Monoclinic GaAlSbAs from first principles

GaAlSbAs was derived from GaAlSb2 (Cm; itself made from AlSb by substitution) by replacing 50% of the Sb by As in an ordered pattern.

How was it computed?
PBE: plane-wave DFT (GPAW), gave the structure
HSE06: hybrid DFT (VASP), at the PBE geometry
SevenNet-0+D3(BJ): machine-learned potential, relaxed for itself

Computing times, on virtual CPUs of a shared server
Method | k-points | One run
PBE (GPAW) | 7×7×4 | 3.3 min on 2 CPUs
r2SCAN (VASP) | 7×7×4 | not given
HSE06 (VASP) | 4×4×2 | not given
SevenNet-0+D3(BJ) | n/a | under 1 s on 1 CPU
One run is the wall time to compute the 8-atom cell from scratch, at fixed geometry with those k-points, plus any analysis of its bands, orbitals and charges, which differs between methods.

What does the calculation predict?
Property | Method and value
Band gap (eV) | PBE gives 0.41, HSE06 gives 1.12
Formation energy (eV/atom) | PBE gives −0.281, SevenNet-0+D3(BJ) gives −0.235
Volume per atom (Å³) | PBE gives 26.70, SevenNet-0+D3(BJ) gives 25.57
Bulk modulus (GPa) | SevenNet-0+D3(BJ) gives 57
Harmonic-mean hole mass (m_e) | PBE gives 0.09

In PBE the gap is direct; the valence edge is mainly Sb p and As p.

What is known of its stability?
At 0 K, SevenNet-0+D3(BJ) finds no imaginary vibration in a supercell of 64 atoms. Its PBE energy of mixing from GaAlSb2 and GaAlAs2 in the Cm structure is +13 meV/atom.

Where are the atoms?
The crystal is monoclinic (Cm). Its primitive cell in extended XYZ format, in Å:
8
Lattice="6.9954 -2.1176 -0.0058 6.9954 2.1176 -0.0058 -1.2827 0 7.2107" pbc="T T T"
Al 12.614 0 7.083
Al 2.45 0 5.504
Ga 6.443 0 3.713
Ga 10.263 0 1.695
Sb 7.621 0 1.313
Sb 3.83 0 3.194
As 0.005 0 5.014
As 10.141 0 6.686